Relaxed structures: Zr2TiGeO8

One point defect at a time was put into Zr2TiGeO8: Zr vacancy (site 1 of 2); O interstitial; Li interstitial. The perfect cell has 36 atoms. Its lattice was held, and the atoms relaxed.

Zr2TiGeO8 (Imm2), relaxed in r2SCAN:
{"group": "Imm2", "cell": {"a": 6.618, "b": 6.64, "c": 6.201}, "sites": [["Ge", "2a", 0, 0, 0.2478], ["O", "4c", 0.1896, 0, 0.0239], ["O", "4c", 0.1926, 0, 0.4777], ["O", "4d", 0, 0.3001, 0.2367], ["O", "4d", 0, 0.308, 0.7669], ["Ti", "2b", 0, 0.5, 0.9948], ["Zr", "2a", 0, 0, 0.7491], ["Zr", "2b", 0, 0.5, 0.498]]}

Zr2TiGeO8 (Imm2), relaxed in r2SCAN+rVV10:
{"group": "Imm2", "cell": {"a": 6.599, "b": 6.62, "c": 6.196}, "sites": [["Ge", "2a", 0, 0, 0.2479], ["O", "4c", 0.1897, 0, 0.0239], ["O", "4c", 0.193, 0, 0.4776], ["O", "4d", 0, 0.2996, 0.2367], ["O", "4d", 0, 0.3079, 0.7668], ["Ti", "2b", 0, 0.5, 0.995], ["Zr", "2a", 0, 0, 0.749], ["Zr", "2b", 0, 0.5, 0.498]]}

A neutral Zr vacancy (site 1 of 2) in Zr2TiGeO8 (Imm2), 36-atom cell, spin-polarized, relaxed in r2SCAN:
35
Lattice="0 6.6182 0 6.6398 0 0 -3.3199 3.3091 -9.3013" pbc="T T T"
O 3.316 4.553 -9.214
O 3.348 8.663 -9.207
O 1.363 3.228 -7.871
Ge 3.362 3.303 -7.855
O -1.32 3.251 -7.82
Zr -0.007 6.801 -7.752
O -2.073 6.645 -7.573
O 2.048 6.651 -7.599
O 3.312 8.381 -6.603
O 3.296 4.459 -6.453
Zr 0.169 3.369 -6.191
O -0.049 5.384 -6.098
Ti 3.297 6.21 -6.135
O -0.034 7.914 -6.004
O 1.953 6.547 -4.749
Ge -0.058 6.604 -4.684
O 4.62 6.594 -4.746
O -1.272 3.275 -4.543
O 1.328 3.319 -4.539
O -0.028 1.27 -3.259
O -0.052 5.313 -3.306
Ti 0.208 3.27 -3.2
Zr 3.261 6.901 -3.165
O 3.307 2.155 -2.84
O 3.457 4.753 -2.794
O 1.346 3.38 -1.612
Ge 3.402 3.367 -1.561
Zr -0.064 6.512 -1.611
O 5.292 3.35 -1.51
O 4.543 6.614 -1.481
O 1.991 6.695 -1.451
O 3.271 4.61 -0.141
Ti 3.238 0.093 -0.047
O 3.299 2.044 -0.018
Zr 0.011 3.281 -0.045

A neutral Zr vacancy (site 1 of 2) in Zr2TiGeO8 (Imm2), 36-atom cell, spin-polarized, relaxed in PBEsol:
35
Lattice="0 6.6122 0 6.6313 0 0 -3.3156 3.3061 -9.2762" pbc="T T T"
Ti -0.047 3.395 -9.261
O 3.263 4.504 -9.204
O 3.285 8.611 -9.147
O -1.361 3.254 -7.874
O 1.286 3.265 -7.805
Ge 3.21 3.266 -7.781
Zr 0.036 6.76 -7.728
O -2.021 6.601 -7.604
O 2.078 6.603 -7.604
O 3.292 8.42 -6.539
O 3.359 4.5 -6.436
Ti 3.346 6.266 -6.161
Zr -0.154 3.354 -6.098
O -0.021 5.385 -6.093
O -0.019 7.88 -6.018
O 1.988 6.568 -4.759
Ge -0.004 6.6 -4.662
O 4.644 6.61 -4.713
O 1.249 3.279 -4.617
O -1.256 3.289 -4.453
Ti 0.112 3.229 -3.272
O 0.04 5.311 -3.294
O 0.048 1.229 -3.196
Zr 3.263 6.912 -3.163
O 3.314 2.203 -2.867
O 3.464 4.818 -2.761
O 1.39 3.418 -1.586
Ge 3.37 3.409 -1.555
Zr -0.017 6.409 -1.593
O 5.288 3.367 -1.509
O 4.56 6.614 -1.502
O 2.019 6.677 -1.462
O 3.314 2.038 -0.052
Zr 0.061 3.226 -0.058
O 3.303 4.645 -0.112

A neutral Zr vacancy (site 1 of 2) in Zr2TiGeO8 (Imm2), 36-atom cell, spin-polarized, relaxed in r2SCAN+rVV10:
35
Lattice="0 6.5993 0 6.6204 0 0 -3.3102 3.2997 -9.294" pbc="T T T"
O 3.307 4.526 -9.205
O 3.347 8.625 -9.188
O 1.36 3.206 -7.874
O -1.311 3.238 -7.807
Ge 3.363 3.284 -7.841
Zr -0.008 6.81 -7.747
O -2.068 6.62 -7.566
O 2.04 6.631 -7.595
O 3.301 8.351 -6.586
O 3.273 4.437 -6.441
Zr 0.191 3.372 -6.18
O -0.05 5.378 -6.102
Ti 3.283 6.19 -6.127
O -0.037 7.902 -5.993
O 1.94 6.53 -4.746
Ge -0.062 6.588 -4.68
O 4.606 6.578 -4.745
O -1.272 3.264 -4.551
O 1.333 3.306 -4.524
O -0.06 5.29 -3.313
O -0.032 1.261 -3.247
Ti 0.195 3.247 -3.193
Zr 3.247 6.888 -3.163
O 3.3 2.16 -2.845
O 3.448 4.745 -2.805
O 1.344 3.378 -1.611
Ge 3.387 3.367 -1.564
Zr -0.062 6.456 -1.608
O 5.281 3.353 -1.52
O 4.531 6.601 -1.481
O 1.983 6.683 -1.452
O 3.261 4.61 -0.151
Ti 3.234 0.103 -0.044
O 3.292 2.049 -0.018
Zr 0.011 3.253 -0.044

A neutral O interstitial in Zr2TiGeO8 (Imm2), 36-atom cell, relaxed in r2SCAN:
37
Lattice="0 6.6182 0 6.6398 0 0 -3.3199 3.3091 -9.3013" pbc="T T T"
O 3.341 4.45 -9.212
O 3.298 8.569 -9.144
O 0.884 4.304 -8.287
O -1.363 3.17 -7.887
Ge 3.437 3.243 -7.783
Zr 0.136 6.359 -7.795
O 2.145 6.636 -7.731
O 1.481 3.204 -7.559
O -1.951 6.65 -7.604
O 3.446 4.576 -6.42
Ti 3.347 6.728 -6.282
O 3.35 8.655 -6.292
Zr -0.232 3.21 -6.146
O 0.04 7.789 -6.112
O -0.044 5.287 -6.043
O 1.993 6.5 -4.779
O 4.633 6.641 -4.759
Zr 3.163 3.554 -4.688
Ge -0.044 6.577 -4.7
O 1.174 3.253 -4.588
O -1.4 3.227 -4.534
O -0.123 5.318 -3.334
O -0.011 1.224 -3.223
Zr 3.288 6.76 -3.193
Ti -0.08 3.147 -3.117
O 3.237 2.144 -3.022
O 3.359 4.64 -2.956
O 1.19 3.555 -1.802
O 5.288 3.25 -1.563
Ge 3.411 3.37 -1.619
Zr -0.102 6.313 -1.578
O 1.957 6.568 -1.557
O 4.522 6.679 -1.491
O 2.818 2.222 -0.318
Ti 3.161 6.474 -0.177
O 3.355 4.613 -0.136
Zr 0.297 3.142 -0.021

A neutral O interstitial in Zr2TiGeO8 (Imm2), 36-atom cell, relaxed in PBEsol:
37
Lattice="0 6.6122 0 6.6313 0 0 -3.3156 3.3061 -9.2762" pbc="T T T"
O 3.335 4.441 -9.206
O 3.293 8.547 -9.117
O 0.881 4.335 -8.295
O -1.353 3.167 -7.868
Ge 3.427 3.239 -7.763
Zr 0.147 6.354 -7.78
O 2.158 6.623 -7.718
O -1.937 6.651 -7.569
O 1.452 3.241 -7.546
O 3.452 4.579 -6.399
Ti 3.341 6.723 -6.264
O 3.331 8.653 -6.263
Zr -0.258 3.202 -6.114
O 0.058 7.783 -6.11
O -0.034 5.272 -6.04
O 2.003 6.478 -4.76
O 4.63 6.643 -4.753
Zr 3.137 3.566 -4.678
Ge -0.033 6.568 -4.689
O 1.159 3.243 -4.575
O -1.414 3.218 -4.505
O -0.132 5.3 -3.327
O -0.009 1.217 -3.199
Zr 3.304 6.758 -3.182
Ti -0.096 3.134 -3.097
O 3.224 2.143 -3.022
O 3.362 4.644 -2.956
O 1.191 3.577 -1.802
O 5.289 3.239 -1.551
Ge 3.395 3.372 -1.614
Zr -0.089 6.28 -1.574
O 1.962 6.554 -1.558
O 4.524 6.667 -1.485
O 2.763 2.224 -0.31
Ti 3.161 6.469 -0.175
O 3.357 4.606 -0.122
Zr 0.332 3.127 -0.016

A neutral O interstitial in Zr2TiGeO8 (Imm2), 36-atom cell, relaxed in r2SCAN+rVV10:
37
Lattice="0 6.5993 0 6.6204 0 0 -3.3102 3.2997 -9.294" pbc="T T T"
O 3.331 4.426 -9.21
O 3.286 8.533 -9.129
O 0.885 4.31 -8.294
O -1.358 3.157 -7.885
Ge 3.421 3.229 -7.778
Zr 0.145 6.344 -7.792
O 2.151 6.615 -7.73
O 1.464 3.206 -7.559
O -1.934 6.642 -7.589
O 3.444 4.569 -6.423
Ti 3.339 6.711 -6.278
O 3.333 8.637 -6.281
Zr -0.25 3.194 -6.135
O 0.059 7.762 -6.108
O -0.04 5.264 -6.043
O 1.992 6.456 -4.77
O 4.627 6.626 -4.76
Zr 3.138 3.57 -4.683
Ge -0.036 6.551 -4.697
O 1.162 3.238 -4.585
O -1.41 3.206 -4.521
O -0.137 5.288 -3.34
O -0.007 1.211 -3.216
Zr 3.292 6.752 -3.189
Ti -0.092 3.132 -3.11
O 3.213 2.149 -3.02
O 3.361 4.639 -2.949
O 1.189 3.574 -1.805
O 5.27 3.232 -1.555
Ge 3.391 3.367 -1.616
Zr -0.094 6.268 -1.577
O 1.953 6.548 -1.561
O 4.515 6.671 -1.487
O 2.772 2.219 -0.317
Ti 3.153 6.463 -0.176
O 3.35 4.601 -0.134
Zr 0.323 3.119 -0.021

A neutral Li interstitial in Zr2TiGeO8 (Imm2), 36-atom cell, relaxed in r2SCAN:
37
Lattice="0 6.6182 0 6.6398 0 0 -3.3199 3.3091 -9.3013" pbc="T T T"
Ti 0.125 9.799 -9.258
O 3.342 4.567 -9.201
Zr 3.065 6.627 -9.222
O 3.311 8.665 -9.079
O 1.382 3.33 -7.767
O -1.304 3.372 -7.831
Ge 3.36 3.356 -7.73
Zr -0.086 6.533 -7.677
O -2.097 6.611 -7.698
O 1.973 6.642 -7.543
O 3.355 4.622 -6.316
O 3.384 8.679 -6.295
Zr -0.016 3.276 -6.167
Ti 3.344 6.706 -6.166
O -0.024 5.336 -6.008
O -0.049 7.857 -6.031
O 4.663 6.62 -4.653
O 1.975 6.651 -4.706
Zr 3.336 3.413 -4.635
Ge 0.006 6.61 -4.627
O 1.299 3.24 -4.538
O -1.27 3.261 -4.496
O 0.064 5.29 -3.262
O 0.029 1.241 -3.14
Ti 0.044 3.191 -3.102
Zr 3.277 6.701 -3.082
O 3.305 2.112 -2.91
O 3.255 4.629 -2.926
O 5.284 3.435 -1.65
Ge 3.348 3.391 -1.556
Zr -0.022 6.36 -1.561
O 1.318 3.294 -1.485
O 4.618 6.614 -1.451
O 2.03 6.659 -1.375
Li 1.694 1.661 -0.618
O 3.399 2.073 -0.122
O 3.39 4.599 -0.072

A neutral Li interstitial in Zr2TiGeO8 (Imm2), 36-atom cell, relaxed in PBEsol:
37
Lattice="0 6.6122 0 6.6313 0 0 -3.3156 3.3061 -9.2762" pbc="T T T"
O 3.314 4.565 -9.189
Zr 3.039 6.621 -9.201
Ti 0.137 9.794 -9.234
O 3.308 8.649 -9.062
O -1.292 3.387 -7.828
O 1.372 3.323 -7.74
Ge 3.354 3.354 -7.709
Zr -0.089 6.533 -7.659
O -2.1 6.591 -7.691
O 1.971 6.64 -7.51
O 3.356 4.625 -6.284
O 3.398 8.666 -6.275
Zr -0.031 3.28 -6.152
Ti 3.348 6.688 -6.149
O -0.026 5.331 -6
O -0.061 7.86 -6.03
O 1.981 6.656 -4.707
Zr 3.331 3.39 -4.625
Ge 0.005 6.611 -4.614
O 4.649 6.616 -4.637
O 1.293 3.234 -4.534
O -1.265 3.262 -4.476
O 0.083 5.279 -3.248
O 0.036 1.246 -3.116
Ti 0.052 3.193 -3.091
Zr 3.26 6.688 -3.075
O 3.298 2.101 -2.913
O 3.239 4.625 -2.933
O 5.284 3.439 -1.663
Ge 3.336 3.386 -1.554
Zr -0.019 6.355 -1.557
O 1.308 3.283 -1.473
O 4.609 6.603 -1.455
O 2.032 6.655 -1.361
Li 1.691 1.657 -0.563
O 3.419 2.068 -0.113
O 3.395 4.599 -0.062

A neutral Li interstitial in Zr2TiGeO8 (Imm2), 36-atom cell, relaxed in r2SCAN+rVV10:
37
Lattice="0 6.5993 0 6.6204 0 0 -3.3102 3.2997 -9.294" pbc="T T T"
Ti 0.135 9.778 -9.254
O 3.317 4.549 -9.197
Zr 3.031 6.6 -9.217
O 3.303 8.633 -9.068
O 1.382 3.316 -7.755
O -1.299 3.375 -7.836
Ge 3.35 3.344 -7.725
Zr -0.092 6.513 -7.671
O -2.097 6.585 -7.706
O 1.962 6.632 -7.527
O 3.349 4.615 -6.317
O 3.39 8.657 -6.289
Zr -0.024 3.264 -6.164
Ti 3.339 6.692 -6.162
O -0.025 5.317 -6.003
O -0.062 7.831 -6.027
O 1.969 6.633 -4.71
Zr 3.326 3.424 -4.631
Ge 0.006 6.588 -4.622
O 4.652 6.591 -4.644
O -1.267 3.25 -4.488
O 1.297 3.218 -4.542
O 0.08 5.265 -3.264
O 0.033 1.231 -3.136
Ti 0.048 3.178 -3.1
Zr 3.263 6.693 -3.081
O 3.295 2.114 -2.91
O 3.231 4.624 -2.921
O 5.267 3.438 -1.662
Ge 3.328 3.385 -1.554
Zr -0.016 6.327 -1.56
O 1.315 3.281 -1.475
O 4.608 6.595 -1.458
O 2.027 6.649 -1.368
Li 1.688 1.656 -0.579
O 3.41 2.065 -0.123
O 3.386 4.586 -0.071
